Relaxed structures: Fe3Al

In Fe3Al, a fraction x of the Fe atoms was replaced by Co. Every composition used one cell of 12 atoms with 9 of these sites, and the atoms and the lattice relaxed.

Fe4Co5Al3 (Imm2), spin-polarized, relaxed in r2SCAN:
{"group": "Imm2", "cell": {"a": 4.011, "b": 12.028, "c": 5.703}, "sites": [["Al", "2a", 0, 0, 0.5068], ["Al", "4d", 0, 0.3319, 0.4968], ["Co", "2b", 0, 0.5, 0.2493], ["Co", "4d", 0, 0.1643, 0.2501], ["Co", "4d", 0, 0.1676, 0.7502], ["Fe", "2a", 0, 0, 0.9981], ["Fe", "2b", 0, 0.5, 0.7498], ["Fe", "4d", 0, 0.3329, 0.0008]]}

Fe4Co5Al3 (Imm2), spin-polarized, relaxed in HSE06 (doubtful):
{"group": "Imm2", "cell": {"a": 4.018, "b": 12.204, "c": 5.805}, "sites": [["Al", "2a", 0, 0, 0.5108], ["Al", "4d", 0, 0.328, 0.4939], ["Co", "2b", 0, 0.5, 0.2526], ["Co", "4d", 0, 0.162, 0.2521], ["Co", "4d", 0, 0.1679, 0.7509], ["Fe", "2a", 0, 0, 0.9858], ["Fe", "2b", 0, 0.5, 0.7461], ["Fe", "4d", 0, 0.3301, 0.0055]]}

Co3Al (I4/mmm), spin-polarized, relaxed in PBEsol:
{"group": "I4/mmm", "cell": {"a": 3.955, "c": 5.614}, "sites": [["Al", "2b", 0, 0, 0.5], ["Co", "2a", 0, 0, 0], ["Co", "4d", 0, 0.5, 0.25]]}

Co3Al (I4/mmm), spin-polarized, relaxed in r2SCAN:
{"group": "I4/mmm", "cell": {"a": 4.004, "c": 5.65}, "sites": [["Al", "2b", 0, 0, 0.5], ["Co", "2a", 0, 0, 0], ["Co", "4d", 0, 0.5, 0.25]]}
